Relaxed structures: PbSnSe3

A uniaxial stress strained a sheet of PbSnSe3 in its plane, at right angles to a shortest lattice vector. Positive strain is tensile. The atoms and the rest of the lattice relaxed, so that the only stress is the imposed one.

A sheet of PbSnSe3, relaxed in rev-vdW-DF2 (VASP):
5
Lattice="0 3.9913 0 -3.4565 -1.9956 0 0 0 20.2081" pbc="T T F"
Se -1.152 1.996 6.479
Sn -2.304 0 8.019
Se 0 0 9.631
Pb -1.152 1.996 12.152
Se -2.304 0 13.746

A sheet of PbSnSe3, -1.2% uniaxial strain in its plane, at right angles to a shortest lattice vector, relaxed in rev-vdW-DF2 (VASP):
5
Lattice="0 4.006 0 -3.415 -2.003 0 0 0 20.2081" pbc="T T F"
Se -1.153 2.003 6.459
Sn -2.285 0 8.006
Se -0.005 0 9.621
Pb -1.131 2.003 12.169
Se -2.257 0 13.771

A sheet of PbSnSe3, +1.2% uniaxial strain in its plane, at right angles to a shortest lattice vector, relaxed in rev-vdW-DF2 (VASP):
5
Lattice="0 3.9824 0 -3.498 -1.9912 0 0 0 20.2081" pbc="T T F"
Se -1.148 1.991 6.508
Sn -2.319 0 8.041
Se -3.49 1.991 9.65
Pb -1.18 1.991 12.122
Se -2.357 0 13.705

A sheet of PbSnSe3, +2.4% uniaxial strain in its plane, at right angles to a shortest lattice vector, relaxed in rev-vdW-DF2 (VASP):
5
Lattice="0 3.9682 0 -3.5395 -1.9841 0 0 0 20.2081" pbc="T T F"
Se -1.156 1.984 6.526
Sn -2.346 0 8.051
Se -3.529 1.984 9.656
Pb -1.192 1.984 12.108
Se -2.395 0 13.684

A sheet of PbSnSe3, +2.4% uniaxial strain in its plane, at right angles to a shortest lattice vector, other dimensions held, relaxed in rev-vdW-DF2 (VASP):
5
Lattice="0 3.9912 0 -3.5395 -1.9956 0 0 0 20.2081" pbc="T T F"
Se -1.162 1.996 6.54
Sn -2.35 0 8.061
Se -3.532 1.996 9.663
Pb -1.188 1.996 12.096
Se -2.386 0 13.667
